Relaxed structures: InGaSSe

A second layer was laid on a sheet of InGaSSe, in different stackings. The atoms and the in-plane lattice relaxed, and the threefold axis kept the layers from sliding.

A sheet of InGaSSe, two layers, parallel, Se over S, relaxed in PBE+D3(BJ) (Quantum ESPRESSO):
8
Lattice="3.7995 0 0 -1.8997 3.2904 0 0 0 26.7866" pbc="T T F"
Se 0 0 6.501
In 1.9 1.097 7.922
Ga 1.9 1.097 10.55
S 0 0 11.551
Se 0 0 15.219
In 1.9 1.097 16.641
Ga 1.9 1.097 19.27
S 0 0 20.274

A sheet of InGaSSe, two layers, turned 180°, Se over S, relaxed in PBE+D3(BJ) (Quantum ESPRESSO):
8
Lattice="3.7992 0 0 -1.8996 3.2902 0 0 0 26.7866" pbc="T T F"
Se 0 0 6.505
In 1.9 1.097 7.926
Ga 1.9 1.097 10.554
S 0 0 11.555
Se 0 0 15.216
In 0 2.193 16.637
Ga 0 2.193 19.266
S 0 0 20.27
